Computed properties of CsTlOs4O12 (I-4m2)

CsTlOs4O12 was derived from CsRbOs4O12 (F-43m; itself made from RbOs2O6 by substitution) by replacing Rb by Tl.

The DFT code relaxed the cell in PBEsol, with the DFT code's soft PAW datasets, plane waves to 420 eV, Gaussian smearing of 0.1 eV.

Computing times, on virtual CPUs of a shared Intel Xeon (Granite Rapids) server
Method | k-points | One run
PBEsol | 6×6×6 | 3.9 min on 1 CPU
r2SCAN | 6×6×6 | 2.2 min on 8 CPUs
One run is the wall time to compute the 18-atom cell from scratch, at fixed geometry with those k-points, plus any analysis of its bands, orbitals and charges, which differs between methods.

The density of states is a broadened average over interpolated bands, and can be 20% or more from the value at the Fermi level itself.

data_CsTlOs4O12
_symmetry_space_group_name_H-M 'I-4m2'
_symmetry_Int_Tables_number 119
_cell_length_a 7.127
_cell_length_b 7.127
_cell_length_c 10.122
_cell_angle_alpha 90
_cell_angle_beta 90
_cell_angle_gamma 90
loop_
_atom_site_label
_atom_site_fract_x
_atom_site_fract_y
_atom_site_fract_z
O1 0.3149 0.1851 0.25
O2 0.1988 0.1988 0
O3 0.5 0 0.051
O4 0 0 0.1755
Tl1 0 0 0.5
Cs1 0 0.5 0.25
Os1 0.252 0 0.1231

The machine-learned potential SevenNet-0 relaxes the crystal into a higher symmetry, or very nearly so.

Formation energy (eV/atom): PBEsol gives −1.176
Volume per atom (Å³): PBEsol gives 14.28
Density of states within 0.4 eV of E_F (states/eV per atom): PBEsol gives 0.54

It has no band gap in PBEsol, and the states at the Fermi level are mainly Os d and O p.